Orthorhombic Gd5Fe4Ni2In11 from first principles

The starting structure is that of Pr5Ni6In11 (Cmmm), with Pr replaced by Gd, and the Ni on one of its sites replaced by Fe.

VASP relaxed the atoms and the lattice in PBE+U, with PBE PAW potentials (Fe_pv, Ni_pv, In_d, Gd), a 520 eV cutoff, Gaussian smearing of 0.1 eV, U = 6 eV on Gd f and 3×3×6 k-points along the computed cell's own vectors. The spins are collinear and spin–orbit coupling is left out, so no moment has an orbital part. An atom's moment is the part within a sphere round it, so the atoms' moments needn't add up to the cell's. In a test, such moments on V to Ni lay typically 0.2 to 0.4 μB from measured ordered moments. In a test, a search of spin orders like the one below ended with antiparallel spins for three in four known antiferromagnets, and with parallel ones for seven in eight ferromagnets.

Computing times, on virtual CPUs of a shared Intel Xeon server
Method | k-points | Work | Runs | Total CPU time
PBE+U (VASP) | 3×3×6 | 1 cell of 22 atoms, relaxed | 5 | 120 h
A total includes any relaxation, mostly from another method's geometry, and further runs for band edges, spin states, other properties or references, whose cells and meshes can differ.

The PBE+U formation energy is against the pure elements, each relaxed by the same method, and has no fitted corrections. In a test on known compounds, such values lay typically 0.05 eV per atom from measured enthalpies, and over 0.18 in one case of ten. It doesn't show whether the crystal is stable against other compounds.

Net spin moment of the 22-atom cell: PBE+U gives 29.17 μB
Formation energy: PBE+U gives −0.245 eV/atom
Volume: PBE+U gives 21.49 Å³ per atom

In PBE+U the state given has antiparallel spins that don't cancel, and no gap or one of under 0.1 eV. Its spins started with sizes of 3 μB on Fe, 1.5 μB on Ni and 7 μB on Gd. The crystal was first relaxed from a start with the spin of Gd opposed to those of the 3d metals, and one other pattern of signs was then tried at that geometry. The first state is the one given. The other had parallel spins, with a net moment of 42.08 μB for this cell, and lay 52 meV per atom of Fe or Gd above it. An order that wasn't tried may lie lower. The relaxation kept the symmetry of the atoms and their starting spins. Any distortions of under 0.02 Å were then averaged out.

The crystal is orthorhombic, Cmmm (No. 65), with a = 14.661 Å, b = 14.669 Å, c = 4.396 Å. These and the sites are of the conventional cell, and the computed one has 22 atoms.

Element | Site | Position | Spin moment in PBE+U (μB)
Fe | 8p | 0.3653, 0.0775, 0 | −2.04
Ni | 4h | 0.0960, 0, 1/2 | −0.02
In | 4i | 0, 0.3012, 0 | 0.02
In | 4h | 0.2738, 0, 1/2 | 0.02
In | 8q | 0.1572, 0.3068, 1/2 | 0.02
In | 4j | 0, 0.1556, 1/2 | −0.01
In | 2a | 0, 0, 0 | 0.00
Gd | 8p | 0.1739, 0.1348, 0 | 6.99
Gd | 2c | 0, 1/2, 1/2 | 7.04